Relaxed structures: SnCl2

In SnCl2, one Sn atom in 8 was replaced by Ga, In or Sb. All runs used one cell of 24 atoms, in which the atoms and the lattice relaxed.

SnCl2 (Pnma), relaxed in rev-vdW-DF2 (VASP):
{"group": "Pnma", "cell": {"a": 7.709, "b": 4.385, "c": 9.194}, "sites": [["Cl", "4c", 0.0201, 0.25, 0.3441], ["Cl", "4c", 0.1426, 0.25, 0.9212], ["Sn", "4c", 0.2324, 0.25, 0.5785]]}

Ga substituting for Sn in SnCl2 (Pnma), 1 in 8, spin-polarized, relaxed in rev-vdW-DF2 (VASP):
24
Lattice="0 -8.6046 0 7.8113 -4.3023 -0.1656 -0.1783 4.3023 9.1726" pbc="T T T"
Sn 5.682 -7.556 0.602
Sn 5.682 -3.2 0.602
Cl 1.03 -7.507 0.71
Cl 1.03 -3.249 0.71
Cl 3.722 -9.68 1.449
Cl 3.67 -5.378 1.365
Cl 7.652 -5.378 2.881
Cl 7.508 -9.68 2.965
Sn 1.814 -7.477 3.825
Sn 1.814 -3.279 3.825
Cl 4.991 -7.319 3.921
Cl 4.991 -3.437 3.921
Ga 6.292 -5.378 4.853
Cl 2.853 -1.076 5.183
Sn 5.96 -1.076 5.175
Cl 2.595 -5.378 5.357
Cl 0.115 -3.102 5.97
Cl 0.115 0.951 5.97
Cl 3.768 -3.217 7.737
Cl 3.768 1.066 7.737
Cl 6.357 -5.378 8.237
Cl 6.443 -1.076 8.253
Sn 1.884 -5.378 8.447
Sn 1.86 -1.076 8.391

In substituting for Sn in SnCl2 (Pnma), 1 in 8, spin-polarized, relaxed in rev-vdW-DF2 (VASP):
24
Lattice="0 -8.7383 0 7.7394 -4.3692 -0.1485 -0.1991 4.3692 9.1392" pbc="T T T"
Sn 5.647 -7.645 0.629
Sn 5.647 -3.278 0.629
Cl 1.064 -7.615 0.691
Cl 1.064 -3.307 0.691
Cl 3.716 -5.461 1.349
Cl 3.696 -9.831 1.389
Cl 7.556 -5.461 2.938
Cl 7.454 -9.831 2.973
Sn 1.737 -7.626 3.81
Cl 4.892 -7.586 3.812
Sn 1.737 -3.297 3.81
Cl 4.892 -3.337 3.812
In 6.019 -5.461 5.146
Cl 2.733 -1.092 5.205
Sn 5.841 -1.092 5.155
Cl 2.666 -5.461 5.271
Cl 0.102 -3.242 6.005
Cl 0.102 1.057 6.005
Cl 3.751 -3.259 7.682
Cl 3.751 1.074 7.682
Cl 6.315 -5.461 8.183
Sn 1.857 -1.092 8.343
Cl 6.393 -1.092 8.294
Sn 1.851 -5.461 8.386

Sb substituting for Sn in SnCl2 (Pnma), 1 in 8, spin-polarized, relaxed in rev-vdW-DF2 (VASP):
24
Lattice="0 -8.9496 0 7.8017 -4.4748 0.0502 0.063 4.4748 9.1751" pbc="T T T"
Sn 5.65 -7.923 0.689
Cl 1.084 -7.847 0.732
Cl 1.084 -3.34 0.732
Sn 5.65 -3.264 0.689
Cl 3.689 -10.068 1.434
Cl 3.726 -5.593 1.518
Cl 0.03 -5.593 3.244
Cl 7.814 -5.593 3.183
Cl 5.097 -8.078 3.933
Sn 1.82 -7.918 3.903
Sn 1.82 -3.269 3.903
Cl 5.097 -3.109 3.933
Sb 5.53 -5.593 4.668
Cl 2.985 -5.593 5.334
Cl 2.734 -1.119 5.376
Sn 6.322 -1.119 5.555
Cl 0.314 -3.483 6.076
Cl 0.314 1.245 6.076
Cl 4.083 -3.269 7.786
Cl 4.083 1.032 7.786
Sn 1.995 -5.593 8.526
Cl 6.666 -5.593 8.458
Sn 2.214 -1.119 8.514
Cl 6.772 -1.119 8.606
